Relaxed structures: TiIr2RhAl4

Films of TiIr2RhAl4 with (11-20) faces were cut to different thicknesses. Each has the bulk's composition, and bare surfaces. Indices refer to the conventional cell of the ordered crystal (R-3m). On the cubic axes of the simpler crystal in which Ti and Rh aren't told apart, (11-20) is of the type {110}. The in-plane lattice was held at the bulk's, and all atoms relaxed.

TiIr2RhAl4 (R-3m), spin-polarized, not the ground state, relaxed in PBEsol:
{"group": "R-3m", "cell": {"a": 4.27, "c": 21.007}, "sites": [["Al", "6c", 0, 0, 0.1293], ["Al", "6c", 0, 0, 0.3794], ["Ir", "6c", 0, 0, 0.2534], ["Rh", "3b", 0, 0, 0.5], ["Ti", "3a", 0, 0, 0]]}

The (11-20) surface of TiIr2RhAl4 (R-3m), 4.3 Å film, spin-polarized, not the ground state, relaxed in r2SCAN:
16
Lattice="7.423 -0.01 0 -2.4656 7.0028 0 0 0 15.1352" pbc="T T F"
Al 6.134 0.553 6.105
Al -1.177 6.439 6.105
Rh 3.712 -0.005 6.456
Al 3.428 2.542 6.509
Al 1.529 4.45 6.509
Ti -1.233 3.501 6.667
Ir 0.854 1.85 6.834
Ir 4.103 5.142 6.834
Ir 5.336 1.641 8.301
Ir -0.379 5.352 8.301
Ti 0 0 8.468
Al 2.762 0.949 8.626
Al 2.196 6.044 8.626
Rh 2.479 3.496 8.679
Al 0.056 2.938 9.03
Al 4.901 4.055 9.03

The (11-20) surface of TiIr2RhAl4 (R-3m), 4.3 Å film, spin-polarized, not the ground state, relaxed in PBEsol:
16
Lattice="7.4235 0 0 -2.4563 6.9763 0 0 0 15.1352" pbc="T T F"
Al 6.111 0.59 6.082
Al -1.144 6.386 6.082
Rh 3.712 0 6.501
Al 3.46 2.532 6.491
Al 1.507 4.445 6.491
Ti -1.228 3.488 6.734
Ir 0.873 1.833 6.815
Ir 4.094 5.144 6.815
Ir 5.322 1.656 8.321
Ir -0.355 5.321 8.321
Ti 0 0 8.401
Al 2.736 0.957 8.644
Rh 2.484 3.488 8.634
Al 2.232 6.02 8.644
Al 0.084 2.898 9.053
Al 4.883 4.078 9.053

The (11-20) surface of TiIr2RhAl4 (R-3m), 6.4 Å film, spin-polarized, not the ground state, relaxed in r2SCAN:
24
Lattice="7.423 -0.01 0 -2.4656 7.0028 0 0 0 17.2703" pbc="T T F"
Al 6.136 0.671 6.275
Ti -1.233 3.501 6.313
Al -1.179 6.322 6.275
Al 3.561 2.529 6.514
Al 1.397 4.464 6.514
Rh 3.712 -0.005 6.59
Ir 1.031 1.83 6.673
Ir 3.926 5.163 6.673
Ti 0 0 8.635
Al 2.588 0.942 8.635
Ir 5.108 1.659 8.635
Al -0.013 2.817 8.635
Rh 2.479 3.496 8.635
Al 4.971 4.176 8.635
Ir -0.151 5.334 8.635
Al 2.369 6.05 8.635
Ir 1.031 1.83 10.597
Ir 3.926 5.163 10.597
Rh 3.712 -0.005 10.68
Al 3.561 2.529 10.756
Al 1.397 4.464 10.756
Al 6.136 0.671 10.995
Ti -1.233 3.501 10.957
Al -1.179 6.322 10.995

The (11-20) surface of TiIr2RhAl4 (R-3m), 6.4 Å film, spin-polarized, not the ground state, relaxed in PBEsol:
24
Lattice="7.4235 0 0 -2.4563 6.9763 0 0 0 17.2703" pbc="T T F"
Al 6.129 0.68 6.286
Ti -1.228 3.488 6.341
Al -1.162 6.297 6.286
Al 3.577 2.526 6.494
Al 1.39 4.45 6.494
Rh 3.712 0 6.618
Ir 1.031 1.83 6.678
Ir 3.936 5.147 6.678
Ti 0 0 8.635
Al 2.58 0.944 8.635
Ir 5.124 1.684 8.635
Al -0.001 2.793 8.635
Rh 2.484 3.488 8.635
Al 4.968 4.183 8.635
Ir -0.156 5.292 8.635
Al 2.387 6.032 8.635
Ir 1.031 1.83 10.593
Ir 3.936 5.147 10.593
Rh 3.712 0 10.652
Al 3.577 2.526 10.777
Al 1.39 4.45 10.777
Ti -1.228 3.488 10.929
Al 6.129 0.68 10.985
Al -1.162 6.297 10.985

The (11-20) surface of TiIr2RhAl4 (R-3m), 8.5 Å film, spin-polarized, not the ground state, relaxed in r2SCAN:
32
Lattice="7.423 -0.01 0 -2.4656 7.0028 0 0 0 19.4055" pbc="T T F"
Al 6.062 0.675 6.036
Al -1.104 6.318 6.036
Al 3.547 2.548 6.455
Al 1.41 4.445 6.455
Rh 3.712 -0.005 6.588
Ti -1.233 3.501 6.552
Ir 0.988 1.787 6.699
Ir 3.97 5.205 6.699
Ti 0 0 8.262
Al 2.569 0.925 8.64
Ir 5.021 1.763 8.63
Ir -0.063 5.229 8.63
Al 2.388 6.068 8.64
Rh 2.479 3.496 8.67
Al 0.03 2.714 8.802
Al 4.928 4.279 8.802
Al 6.16 0.778 10.604
Al -1.203 6.215 10.604
Rh 3.712 -0.005 10.736
Ir 1.17 1.728 10.775
Al 3.621 2.566 10.766
Al 1.337 4.427 10.766
Ir 3.788 5.265 10.775
Ti -1.233 3.501 11.143
Ir 5.203 1.704 12.706
Ir -0.245 5.289 12.706
Rh 2.479 3.496 12.817
Ti 0 0 12.854
Al 2.643 0.943 12.951
Al 2.314 6.05 12.951
Al 0.128 2.817 13.369
Al 4.829 4.176 13.369

The (11-20) surface of TiIr2RhAl4 (R-3m), 8.5 Å film, spin-polarized, not the ground state, relaxed in PBEsol:
32
Lattice="7.4235 0 0 -2.4563 6.9763 0 0 0 19.4055" pbc="T T F"
Al 6.056 0.691 6.058
Al -1.089 6.285 6.058
Al 3.558 2.545 6.452
Al 1.409 4.432 6.452
Rh 3.712 0 6.604
Ti -1.228 3.488 6.578
Ir 0.99 1.784 6.71
Ir 3.977 5.192 6.71
Ti 0 0 8.257
Al 2.563 0.924 8.647
Ir 5.024 1.761 8.62
Ir -0.056 5.216 8.62
Al 2.405 6.052 8.647
Rh 2.484 3.488 8.665
Al 0.03 2.702 8.811
Al 4.937 4.275 8.811
Al 6.165 0.786 10.594
Al -1.198 6.19 10.594
Rh 3.712 0 10.74
Ir 1.172 1.727 10.785
Al 3.633 2.564 10.758
Al 1.334 4.412 10.758
Ir 3.795 5.249 10.785
Ti -1.228 3.488 11.149
Ir 5.206 1.704 12.695
Ir -0.238 5.272 12.695
Ti 0 0 12.827
Rh 2.484 3.488 12.801
Al 2.637 0.944 12.954
Al 2.33 6.033 12.954
Al 0.139 2.797 13.348
Al 4.828 4.18 13.348

The (11-20) surface of TiIr2RhAl4 (R-3m), 10.7 Å film, spin-polarized, not the ground state, relaxed in r2SCAN:
40
Lattice="7.423 -0.01 0 -2.4656 7.0028 0 0 0 21.5406" pbc="T T F"
Al 6.076 0.701 6.07
Al -1.119 6.292 6.07
Al 3.562 2.55 6.491
Ti -1.233 3.501 6.516
Al 1.395 4.442 6.491
Rh 3.712 -0.005 6.58
Ir 1.031 1.765 6.683
Ir 3.926 5.228 6.683
Ti 0 0 8.333
Al 2.6 0.908 8.629
Al 2.357 6.085 8.629
Ir 5.074 1.737 8.685
Al 0.098 2.696 8.724
Rh 2.479 3.496 8.687
Al 4.86 4.297 8.724
Ir -0.116 5.256 8.685
Rh 3.712 -0.005 10.77
Al 6.211 0.782 10.77
Ir 1.246 1.717 10.77
Al 3.673 2.566 10.77
Ti -1.233 3.501 10.77
Al 1.284 4.426 10.77
Ir 3.711 5.276 10.77
Al -1.253 6.211 10.77
Al 0.098 2.696 12.817
Al 4.86 4.297 12.817
Al 2.6 0.908 12.911
Ir 5.074 1.737 12.855
Rh 2.479 3.496 12.854
Ir -0.116 5.256 12.855
Al 2.357 6.085 12.911
Ti 0 0 13.207
Ir 1.031 1.765 14.858
Ir 3.926 5.228 14.858
Rh 3.712 -0.005 14.961
Al 3.562 2.55 15.049
Ti -1.233 3.501 15.024
Al 1.395 4.442 15.049
Al 6.076 0.701 15.47
Al -1.119 6.292 15.47

The (11-20) surface of TiIr2RhAl4 (R-3m), 10.7 Å film, spin-polarized, not the ground state, relaxed in PBEsol:
40
Lattice="7.4235 0 0 -2.4563 6.9763 0 0 0 21.5406" pbc="T T F"
Al 6.068 0.717 6.08
Al -1.101 6.259 6.08
Al 3.577 2.547 6.479
Ti -1.228 3.488 6.541
Al 1.39 4.429 6.479
Rh 3.712 0 6.601
Ir 1.032 1.757 6.696
Ir 3.935 5.219 6.696
Ti 0 0 8.324
Al 2.593 0.905 8.634
Al 2.374 6.071 8.634
Ir 5.079 1.75 8.696
Al 0.097 2.684 8.729
Rh 2.484 3.488 8.685
Al 4.87 4.293 8.729
Ir -0.112 5.227 8.696
Rh 3.712 0 10.77
Al 6.213 0.783 10.77
Ir 1.243 1.725 10.77
Al 3.665 2.556 10.77
Ti -1.228 3.488 10.77
Al 1.302 4.42 10.77
Ir 3.724 5.251 10.77
Al -1.245 6.193 10.77
Ir 5.079 1.75 12.844
Al 0.097 2.684 12.812
Al 4.87 4.293 12.812
Ir -0.112 5.227 12.844
Al 2.593 0.905 12.906
Rh 2.484 3.488 12.856
Al 2.374 6.071 12.906
Ti 0 0 13.216
Ir 1.032 1.757 14.845
Ir 3.935 5.219 14.845
Rh 3.712 0 14.939
Ti -1.228 3.488 15
Al 3.577 2.547 15.062
Al 1.39 4.429 15.062
Al 6.068 0.717 15.46
Al -1.101 6.259 15.46
